Relaxed structures: B4AlNSb4

One point defect at a time was put into B4AlNSb4: Sb vacancy (site 4 of 4); Al-on-B antisite (site 3 of 4); Li interstitial. The perfect cell has 30 atoms. Its lattice was held, and the atoms relaxed.

B4AlNSb4 (Cm), relaxed in r2SCAN (VASP):
{"group": "Cm", "cell": {"a": 6.266, "b": 3.617, "c": 15.009, "beta": 98.0}, "sites": [["Al", "2a", 0.4123, 0, 0.2366], ["B", "2a", 0.0003, 0, 0.0008], ["B", "2a", 0.0985, 0.5, 0.7953], ["B", "2a", 0.1965, 0, 0.5896], ["B", "2a", 0.2916, 0.5, 0.3752], ["N", "2a", 0.2564, 0.5, 0.269], ["Sb", "2a", 0.0476, 0.5, 0.6427], ["Sb", "2a", 0.1456, 0, 0.4373], ["Sb", "2a", 0.3517, 0, 0.0551], ["Sb", "2a", 0.4495, 0.5, 0.8484]]}

B4AlNSb4 (Cm), relaxed in PBEsol (VASP):
{"group": "Cm", "cell": {"a": 6.245, "b": 3.606, "c": 14.967, "beta": 97.99}, "sites": [["Al", "2a", 0.0875, 0.5, 0.7629], ["B", "2a", 0.2085, 0, 0.6251], ["B", "2a", 0.3035, 0.5, 0.4106], ["B", "2a", 0.4016, 0, 0.2049], ["B", "2a", 0.4998, 0.5, 0.9994], ["N", "2a", 0.2435, 0, 0.7309], ["Sb", "2a", 0.0505, 0, 0.1515], ["Sb", "2a", 0.1483, 0.5, 0.945], ["Sb", "2a", 0.3543, 0.5, 0.5626], ["Sb", "2a", 0.4524, 0, 0.3571]]}

A neutral Sb vacancy (site 4 of 4) in B4AlNSb4 (Cm), 30-atom cell, relaxed in r2SCAN (VASP):
29
Lattice="-5.4262 -3.1328 0 0 6.2656 0 1.8087 -1.0443 -14.8632" pbc="T T T"
B -1.805 -1.047 -14.849
Sb -3.618 -2.077 -13.966
Sb -1.819 1.039 -13.966
Al -0.34 4.373 -11.845
Al -3.64 -2.076 -11.257
Al -1.831 1.058 -11.257
N -3.167 -0.26 -10.77
N -0.022 0.428 -10.792
N -2.191 2.937 -10.792
B -3.499 -0.068 -9.352
B -0.003 0.114 -9.338
B -1.909 3.079 -9.338
Sb -3.67 2.047 -8.358
Sb 0.01 2.155 -8.358
Sb -1.737 -1.086 -8.335
B -1.76 -1.072 -6.08
B -3.622 2.063 -6.097
B 0.02 2.105 -6.097
Sb -3.6 -2.1 -5.324
Sb -1.79 1.035 -5.324
Sb 0.027 4.162 -5.249
B -3.603 -2.095 -3.054
B -1.796 1.035 -3.054
B 0.027 4.162 -2.998
Sb -3.575 -0.025 -2.212
Sb 0 -0.01 -2.241
Sb -1.8 3.138 -2.241
B -5.345 -3.073 -0.037
B -1.82 3.033 -0.037

A neutral Sb vacancy (site 4 of 4) in B4AlNSb4 (Cm), 30-atom cell, relaxed in PBEsol (VASP):
29
Lattice="-5.4084 -3.1225 0 0 6.245 0 1.8028 -1.0408 -14.8217" pbc="T T T"
Sb -3.607 -2.074 -13.927
Sb -1.81 1.039 -13.927
Al -0.013 4.171 -11.873
Al -3.606 -2.08 -11.228
Al -1.805 1.04 -11.228
N -3.221 -0.222 -10.755
N -0.003 0.44 -10.762
N -2.185 2.906 -10.762
B -3.509 -0.056 -9.316
B -0.001 0.112 -9.321
B -1.901 3.068 -9.321
Sb -1.741 -1.077 -8.324
Sb -3.668 2.046 -8.327
Sb -0.001 2.154 -8.327
B -1.776 -1.056 -6.07
B -3.629 2.067 -6.076
B 0.001 2.109 -6.076
Sb -3.606 -2.083 -5.304
Sb -1.802 1.042 -5.304
Sb 0.005 4.161 -5.233
B -3.608 -2.084 -3.041
B -1.801 1.044 -3.041
B 0.007 4.159 -2.991
Sb -3.579 -0.015 -2.215
Sb -0.016 -0.005 -2.218
Sb -1.807 3.139 -2.218
B -5.379 -3.096 -0.008
B -3.619 0.008 -0.003
B -1.811 3.084 -0.008

A neutral Al-on-B antisite (site 3 of 4) in B4AlNSb4 (Cm), 30-atom cell, relaxed in r2SCAN (VASP):
30
Lattice="-5.4262 -3.1328 0 0 6.2656 0 1.8087 -1.0443 -14.8632" pbc="T T T"
B -1.809 -1.032 -14.813
B -3.607 2.082 -14.825
B -0.011 2.082 -14.813
Sb -3.618 -2.095 -14.043
Sb -1.814 1.047 -14.013
Sb 0.005 4.18 -14.043
Al -3.617 -2.061 -11.39
Al -1.784 1.03 -11.376
Al -0.023 4.163 -11.39
N -3.619 -0.072 -10.932
N -0.058 0.034 -10.932
N -1.747 3.17 -10.932
B -3.619 -0.032 -9.368
B -0.026 0.015 -9.367
B -1.782 3.15 -9.368
Sb -3.617 2.088 -8.617
Sb -1.809 -1.044 -8.376
Sb 0 2.088 -8.376
B -1.809 -1.044 -6.101
Al -3.618 2.089 -6.127
B -0.001 2.088 -6.101
Sb -3.617 -1.887 -5.207
Sb -1.635 0.944 -5.207
Sb -0.175 4.076 -5.207
B -3.617 -2.056 -2.961
B -1.782 1.029 -2.961
B -0.028 4.16 -2.961
Sb -3.617 0.017 -2.191
Sb 0.015 -0.009 -2.197
Sb -1.824 3.124 -2.191

A neutral Al-on-B antisite (site 3 of 4) in B4AlNSb4 (Cm), 30-atom cell, relaxed in PBEsol (VASP):
30
Lattice="-5.4084 -3.1225 0 0 6.245 0 1.8028 -1.0408 -14.8217" pbc="T T T"
B -1.803 -1.028 -14.767
B -3.594 2.075 -14.783
B -0.011 2.075 -14.767
Sb -3.606 -2.089 -14
Sb -1.809 1.044 -13.967
Sb 0.006 4.167 -14
Al -3.605 -2.069 -11.348
Al -1.791 1.034 -11.331
Al -0.011 4.157 -11.348
N -3.609 -0.072 -10.905
N -0.057 0.033 -10.905
N -1.742 3.162 -10.905
B -3.607 -0.037 -9.354
B -0.029 0.016 -9.353
B -1.771 3.142 -9.354
Sb -3.604 2.081 -8.604
Sb -1.802 -1.04 -8.357
Sb 0 2.081 -8.357
B -1.803 -1.04 -6.1
Al -3.607 2.082 -6.115
B -0.001 2.081 -6.1
Sb -3.606 -1.87 -5.185
Sb -1.622 0.937 -5.185
Sb -0.183 4.058 -5.185
B -3.604 -2.049 -2.953
B -1.776 1.025 -2.952
B -0.028 4.146 -2.953
Sb -3.606 0.019 -2.178
Sb 0.017 -0.01 -2.187
Sb -1.819 3.113 -2.178

A neutral Li interstitial in B4AlNSb4 (Cm), 30-atom cell, relaxed in r2SCAN (VASP):
31
Lattice="-5.4262 -3.1328 0 0 6.2656 0 1.8087 -1.0443 -14.8632" pbc="T T T"
B 0.037 2.135 -14.808
Sb -3.554 -2.058 -14.05
Sb -1.796 1.083 -14.048
Sb 0.032 4.248 -14.048
Al -1.916 0.953 -11.345
Al 0.084 4.417 -11.345
Al -2.84 -2.47 -11.236
Li 0.503 1.866 -11.093
N -0.46 -0.122 -10.796
N -3.683 0.56 -10.796
N -1.273 2.891 -10.824
B -0.105 0.017 -9.321
B -3.626 0.183 -9.321
B -1.668 3.119 -9.272
Sb -1.861 -1.01 -8.375
Sb -3.615 2.218 -8.375
Sb 0.081 2.109 -8.322
B -1.818 -1.002 -6.105
B 0.046 2.129 -6.076
B -3.6 2.177 -6.105
Sb -3.59 -2.037 -5.255
Sb -1.795 1.101 -5.333
Sb 0.016 4.238 -5.333
B -1.783 1.101 -3.06
B 0.022 4.227 -3.06
B -3.586 -2.039 -3.011
Sb 0.021 0.05 -2.27
Sb -3.592 0.058 -2.27
Sb -1.772 3.179 -2.234
B -5.396 -3.088 -0.019
B -3.583 0.053 -0.019

A neutral Li interstitial in B4AlNSb4 (Cm), 30-atom cell, relaxed in PBEsol (VASP):
31
Lattice="-5.4084 -3.1225 0 0 6.245 0 1.8028 -1.0408 -14.8217" pbc="T T T"
B 0.032 2.13 -14.768
Sb -3.554 -2.044 -13.985
Sb -1.797 1.087 -14.008
Sb 0.021 4.236 -14.008
Al -1.924 0.961 -11.312
Al 0.067 4.409 -11.312
Li 0.476 1.874 -11.209
Al -2.865 -2.442 -11.133
N -0.454 -0.104 -10.768
N -3.684 0.546 -10.768
N -1.269 2.882 -10.782
B -0.076 0.017 -9.304
B -3.6 0.158 -9.304
B -1.63 3.09 -9.243
Sb -1.833 -1.018 -8.353
Sb -3.583 2.197 -8.353
Sb 0.114 2.083 -8.297
B -1.809 -1.001 -6.089
B 0.051 2.119 -6.057
B -3.584 2.168 -6.089
Sb -1.786 1.095 -5.316
Sb 0.02 4.222 -5.316
Sb -3.574 -2.033 -5.234
B -1.781 1.099 -3.05
B 0.019 4.216 -3.05
B -3.576 -2.032 -2.998
Sb -3.585 0.059 -2.256
Sb 0.017 0.053 -2.256
Sb -1.768 3.169 -2.223
B -5.388 -3.069 -0.011
B -3.584 0.056 -0.011
